Orthorhombic Ti6N from first principles

This crystal was modelled from Ti6O (Cmmm) by replacing O by N.

How was it computed?
The geometry is from r2SCAN (our DFT code, 500 eV cutoff) under symmetry constraints. Values from the hybrid HSE06 (our DFT code) and PBEsol (our DFT code) follow a separate relaxation.

Computing times, on virtual CPUs of a shared AMD EPYC server
Method | k-points | One run
r2SCAN (our DFT code) | 10×10×7 | 58 s on 1 CPU
PBEsol (our DFT code) | 10×10×7 | 39 s on 1 CPU
MS-PBEl (VASP) | 10×10×7 | not given
revTPSS (VASP) | 10×10×7 | not given
HSE06 (our DFT code) | 8×8×6 | 62 s on 6 CPUs
HSE12 (our DFT code) | 8×8×6 | 66 s on 6 CPUs
One run is the wall time to compute the 7-atom cell from scratch, at fixed geometry with those k-points, plus any analysis of its bands, orbitals and charges, which differs between methods.

The resistivity is only the part that phonons cause in a perfect, ordered crystal, by the Boltzmann equation with harmonic phonons and no thermal expansion. In tests, half of 74 compounds measured 1.1 to 2 times r2SCAN's value, or 1.2 to 2.1 times PBEsol's, in part from their defects. A quarter measured more, carbides often several times as much, and a few about a third less than was computed. The mean over directions is the inverse of the mean conductivity, and is near a polycrystal's value. HSE06 tends to make a metal's bands too wide and its moments too large, so a GGA is often nearer to measurement.

Where are the atoms?
{"space_group": "Cmmm (No. 65)", "abc_angstrom": [4.431, 8.244, 5.795], "angles": [90, 90, 90], "sites": [["N", "2b", 0, 0.5, 0], ["Ti", "2a", 0, 0, 0], ["Ti", "2d", 0, 0, 0.5], ["Ti", "8n", 0, 0.3319, 0.2526]]}

What does the calculation predict?
Method | Formation energy (eV/atom) | Volume per atom (Å³) | Resistivity from phonons at 300 K (mean over directions), in μΩ cm | Bulk modulus (GPa)
r2SCAN | −0.603 | 15.12 | 64.8 | n/a
HSE06 | −0.589 | 15.04 | n/a | 142
PBEsol | −0.595 | 14.67 | 61.6 | 130

It has no band gap in r2SCAN, and the states at the Fermi level are mainly Ti d. It has none in HSE06 or HSE12 either. The tight-binding model GFN1-xTB has no result, as it failed a test of convergence.

What is known of its stability?
At 0 K, r2SCAN finds no imaginary vibration in a supercell of 126 atoms.